Relaxed structures: Pd2Si

Films of Pd2Si were cut with (110), (111) or (311) faces. Each has the bulk's composition, and bare surfaces. The in-plane lattice was held at the bulk's, and all atoms relaxed.

The (110) surface of Pd2Si (Fm-3m), 12.0 Å film, relaxed in r2SCAN:
18
Lattice="5.6855 0 0 0 4.0202 0 0 0 22.9964" pbc="T T F"
Si 2.843 2.01 6.479
Pd 1.483 0 6.575
Pd 4.202 0 6.575
Si 0 0 8.464
Pd 1.406 2.01 8.514
Pd 4.28 2.01 8.514
Pd 1.419 0 10.494
Pd 4.266 0 10.494
Si 2.843 2.01 10.485
Si 0 0 12.511
Pd 1.424 2.01 12.502
Pd 4.262 2.01 12.502
Pd 1.437 0 14.483
Pd 4.248 0 14.483
Si 2.843 2.01 14.532
Pd 1.359 2.01 16.422
Pd 4.326 2.01 16.422
Si 0 0 16.517

The (110) surface of Pd2Si (Fm-3m), 12.0 Å film, relaxed in PBEsol:
18
Lattice="5.6556 0 0 0 3.9991 0 0 0 22.9964" pbc="T T F"
Si 2.828 2 6.495
Pd 1.473 0 6.597
Pd 4.182 0 6.597
Si 0 0 8.479
Pd 1.4 2 8.528
Pd 4.256 2 8.528
Pd 1.411 0 10.5
Pd 4.244 0 10.5
Si 2.828 2 10.491
Si 0 0 12.505
Pd 1.416 2 12.496
Pd 4.239 2 12.496
Pd 1.428 0 14.469
Pd 4.227 0 14.469
Si 2.828 2 14.517
Pd 1.354 2 16.399
Pd 4.301 2 16.399
Si 0 0 16.501

The (110) surface of Pd2Si (Fm-3m), 12.0 Å film, relaxed in r2SCAN+SOC:
18
Lattice="5.6854 0 0 0 4.0202 0 0 0 22.9964" pbc="T T F"
Si 2.843 2.01 6.479
Pd 1.484 0 6.575
Pd 4.202 0 6.575
Si 0 0 8.463
Pd 1.406 2.01 8.513
Pd 4.28 2.01 8.513
Pd 1.419 0 10.494
Pd 4.266 0 10.494
Si 2.843 2.01 10.485
Si 0 0 12.511
Pd 1.424 2.01 12.502
Pd 4.262 2.01 12.502
Pd 1.437 0 14.483
Pd 4.248 0 14.483
Si 2.843 2.01 14.533
Pd 1.359 2.01 16.422
Pd 4.326 2.01 16.422
Si 0 0 16.518

The (111) surface of Pd2Si (Fm-3m), 13.1 Å film, relaxed in r2SCAN:
12
Lattice="4.0202 0 0 -2.0101 3.4816 0 0 0 24.4268" pbc="T T F"
Pd 0 0 6.652
Si 2.01 1.161 7.285
Pd 0 2.321 8.128
Pd 2.01 1.161 9.767
Si 0 2.321 10.563
Pd 0 0 11.407
Pd 0 2.321 13.02
Si 0 0 13.864
Pd 2.01 1.161 14.66
Pd 0 0 16.299
Si 2.01 1.161 17.142
Pd 0 2.321 17.775

The (111) surface of Pd2Si (Fm-3m), 13.1 Å film, relaxed in PBEsol:
12
Lattice="3.9991 0 0 -1.9996 3.4633 0 0 0 24.4268" pbc="T T F"
Pd 0 0 6.684
Si 2 1.154 7.304
Pd 0 2.309 8.15
Pd 2 1.154 9.778
Si 0 2.309 10.572
Pd 0 0 11.409
Pd 0 2.309 13.017
Si 0 0 13.855
Pd 2 1.154 14.649
Pd 0 0 16.276
Si 2 1.154 17.123
Pd 0 2.309 17.742

The (111) surface of Pd2Si (Fm-3m), 13.1 Å film, relaxed in r2SCAN+SOC:
12
Lattice="4.0202 0 0 -2.0101 3.4816 0 0 0 24.4268" pbc="T T F"
Pd 0 0 6.652
Si 2.01 1.161 7.284
Pd 0 2.321 8.127
Pd 2.01 1.161 9.766
Si 0 2.321 10.562
Pd 0 0 11.406
Pd 0 2.321 13.021
Si 0 0 13.864
Pd 2.01 1.161 14.66
Pd 0 0 16.3
Si 2.01 1.161 17.143
Pd 0 2.321 17.775

The (311) surface of Pd2Si (Fm-3m), 11.9 Å film, relaxed in r2SCAN:
21
Lattice="4.0202 0 0 -2.0101 6.6668 0 0 0 24.0824" pbc="T T F"
Pd 0 6.191 6.616
Si 0 3.866 6.924
Pd 0 1.496 7.338
Pd 2.01 3.251 8.112
Si 2.01 0.812 8.549
Pd 0 4.976 9.096
Pd 0 0.084 9.87
Si 2.01 4.294 10.314
Pd 2.01 1.868 10.741
Pd 0 3.644 11.62
Si 0 1.212 12.041
Pd 2.01 5.447 12.462
Pd 2.01 0.556 13.341
Si 0 4.797 13.769
Pd 0 2.34 14.213
Pd 2.01 4.115 14.987
Si 2.01 1.612 15.534
Pd 0 5.84 15.971
Pd 0 0.928 16.745
Si 2.01 5.225 17.159
Pd 2.01 2.9 17.466

The (311) surface of Pd2Si (Fm-3m), 11.9 Å film, relaxed in PBEsol:
21
Lattice="3.9991 0 0 -1.9996 6.6318 0 0 0 24.0824" pbc="T T F"
Pd 0 6.166 6.643
Si 0 3.847 6.939
Pd 0 1.482 7.354
Pd 2 3.232 8.132
Si 2 0.807 8.57
Pd 0 4.95 9.11
Pd 0 0.083 9.88
Si 2 4.272 10.322
Pd 2 1.858 10.75
Pd 0 3.625 11.622
Si 0 1.206 12.041
Pd 2 5.419 12.46
Pd 2 0.554 13.333
Si 0 4.772 13.76
Pd 0 2.329 14.202
Pd 2 4.093 14.972
Si 2 1.604 15.512
Pd 0 5.812 15.951
Pd 0 0.93 16.728
Si 2 5.197 17.144
Pd 2 2.877 17.44

The (311) surface of Pd2Si (Fm-3m), 11.9 Å film, relaxed in r2SCAN+SOC:
21
Lattice="4.0202 0 0 -2.0101 6.6668 0 0 0 24.0824" pbc="T T F"
Pd 0 6.189 6.616
Si 0 3.863 6.924
Pd 0 1.492 7.338
Pd 2.01 3.247 8.112
Si 2.01 0.809 8.549
Pd 0 4.973 9.096
Pd 0 0.082 9.87
Si 2.01 4.292 10.314
Pd 2.01 1.866 10.741
Pd 0 3.643 11.621
Si 0 1.212 12.041
Pd 2.01 5.448 12.462
Pd 2.01 0.558 13.342
Si 0 4.799 13.768
Pd 0 2.343 14.213
Pd 2.01 4.118 14.986
Si 2.01 1.615 15.533
Pd 0 5.844 15.97
Pd 0 0.932 16.745
Si 2.01 5.228 17.158
Pd 2.01 2.902 17.466
